Crystal record: WTiP2Cl2 (P-6m2)

WTiP2Cl2 was built from WMoP2Cl2 (P-6m2; itself made from MoTe2 by substitution) by replacing Mo by Ti.

The geometry is from rev-vdW-DF2 (VASP, 500 eV cutoff) under symmetry constraints.

Computing times, on virtual CPUs of a shared server
Method | k-points | One run
rev-vdW-DF2 (VASP) | 15×15×3 | 2.5 min on 2 CPUs
One run is the wall time to compute the 6-atom cell from scratch, at fixed geometry with those k-points, plus any analysis of its bands, orbitals and charges, which differs between methods.

A machine-learned potential finds that this structure, once disturbed, distorts and gains at least 424 meV per atom. The density of states is a broadened average over interpolated bands, and can be 20% or more from the value at the Fermi level itself. The formation energy's elemental references include orthorhombic P.

Property | rev-vdW-DF2
Formation energy (eV/atom) | −0.149
Volume per atom (Å³) | 17.28
Density of states at E_F (states/eV per atom) | 0.78

It has no band gap in rev-vdW-DF2, and the states at the Fermi level are mainly Ti d and W d.

The crystal is hexagonal (P-6m2). Its primitive cell in JSON:
{"lattice_angstrom": [[3.0021, 0.0, 0.0], [-1.5011, 2.5999, 0.0], [0.0, 0.0, 13.2823]], "species": ["P", "P", "Cl", "Cl", "Ti", "W"], "fractional": [[0.0, 0.0, 0.3602], [0.0, 0.0, 0.6398], [0.3333, 0.6667, 0.8609], [0.3333, 0.6667, 0.1391], [0.3333, 0.6667, 0.5], [0.0, 0.0, 0.0]]}